Crystal record: Mg2Cd2CoCu3 (P4mm)

Mg2Cd2CoCu3 was derived from Mg4IrCu3 (P4/mmm) by replacing Ir by Co, then making a 1 + 1 superlattice of Mg and Cd (001) planes.

Method
Structure relaxed by PBEsol in the program VASP. Also run on that structure: the hybrid HSE06 (our DFT code).

Computing times, on virtual CPUs of a shared AMD EPYC server
Method | k-points | One run
PBEsol (VASP) | 8×8×6 | not given
r2SCAN (our DFT code) | 8×8×6 | 98 s on 1 CPU
HSE06 (our DFT code) | 8×8×6 | 61 s on 16 CPUs
HSEsol (our DFT code) | 8×8×6 | 76 s on 16 CPUs
PBEsol+DMFT (w2dynamics) | 8×8×6 | not given
One run is the wall time to compute the 8-atom cell from scratch, at fixed geometry with those k-points, plus any analysis of its bands, orbitals and charges, which differs between methods. DMFT's k-points and times are for primitive cells, which can have fewer atoms, and one run covers its bands and all the iterations of its loop.

The anisotropy is the energy with the spins across an axis, as a mean over such directions, less that with them along it. Here that axis is the crystal's main axis of symmetry. It is the spin-orbit part alone, with no dipolar or shape energy, for a perfectly ordered crystal at 0 K, from the magnetic force theorem on a finer k-mesh than the one listed (in the first method, 15×15×11). In tests on 17 metals, PBEsol gave the measured sign for 16, but came within a factor of two for only 10. HSE06 tends to make a metal's bands too wide and its moments too large, so a GGA is often nearer to measurement. Bulk Mg2Cd2CoCu3 (1 + 1 superlattice) was computed with parallel spins. At its relaxed geometry under PBEsol, the lower of two antiparallel starts ends within 15 meV per magnetic atom, so the true order is left open.

Structure
Tetragonal, P4mm (No. 99), with a = 4.435 Å, c = 6.056 Å
Cd 2c (0, 1/2, 0.247)
Mg 2c (0, 1/2, 0.754)
Cu 1a (0, 0, 0.506), 1b (1/2, 1/2, 0.992), 1b (1/2, 1/2, 0.505)
Co 1a (0, 0, 0.996)

Stability
At 0 K, PBEsol in our DFT code finds no imaginary vibration at the zone centre. In PBEsol it is unstable against its elements.

Properties
Formation energy (eV/atom): PBEsol gives 0.067
Spin moment per atom (μB): PBEsol gives 0.12, HSE06 gives 0.21
Volume per atom (Å³): PBEsol gives 14.89
Magnetocrystalline anisotropy (positive for an easy axis), in meV/atom: PBEsol gives 0.013

It has no band gap in PBEsol. It has none in HSE06 or HSEsol either. r2SCAN-L in the program VASP has no result, as it failed a test of convergence. Dynamical mean-field theory (PBEsol+DMFT in w2dynamics; U = 7.3 eV and J = 0.88 eV on Co d) describes the paramagnet at 600 K. Such results depend on U and J. The paramagnet is a Fermi liquid. It has a mass enhancement of 1.9 and unscreened d moments of up to 0.7 μB.